Crystal record: NbVCN (Pmm2)

This crystal was built from Nb2CN (Pmm2; itself made from NbN by substitution) by making a 1 + 1 superlattice of Nb and Ta (001) planes ({10-10} on the underlying hexagonal axes), then replacing Ta by V.

The DFT code relaxed the cell in PBE, with the DFT code's soft PAW datasets, plane waves to 420 eV, Gaussian smearing of 0.1 eV. A copy was also relaxed with the machine-learned potential PET-OMat-S.

Computing times, on virtual CPUs of a shared Intel Xeon (Granite Rapids) server
Method | k-points | One run
PBE | 14×14×8 | 87 s on 1 CPU
PET-OMat-S | n/a | under 1 s on 1 CPU
One run is the wall time to compute the 4-atom cell from scratch, at fixed geometry with those k-points, plus any analysis of its bands, orbitals and charges, which differs between methods.

The density of states is a broadened average over interpolated bands, and can be 20% or more from the value at the Fermi level itself. The formation energy's elemental references include diamond-cubic C. The Fermi velocity is from interpolated bands, which at times puts it 10 to 20% too low.

The crystal is orthorhombic (Pmm2). Its primitive cell in POSCAR format:
NbVCN
1.0
2.7721 0 0
0 2.9166 0
0 0 5.0107
C N V Nb
1 1 1 1
Direct
0 0 0.1788
0 0.5 0.6569
0.5 0.5 0.3308
0.5 0 0.8335

Property | Method and value
Formation energy (eV/atom) | PBE gives −0.625, PET-OMat-S gives −0.677
Volume per atom (Å³) | PBE gives 10.13, PET-OMat-S gives 10.18
Bulk modulus (GPa) | PET-OMat-S gives 306
Density of states at E_F (states/eV per atom) | PBE gives 0.71
Mean Fermi velocity (10⁵ m/s) | PBE gives 2.7

It has no band gap in PBE, and the states at the Fermi level are mainly V d and Nb d.

At 0 K, PET-OMat-S finds no imaginary vibration in a supercell of 32 atoms.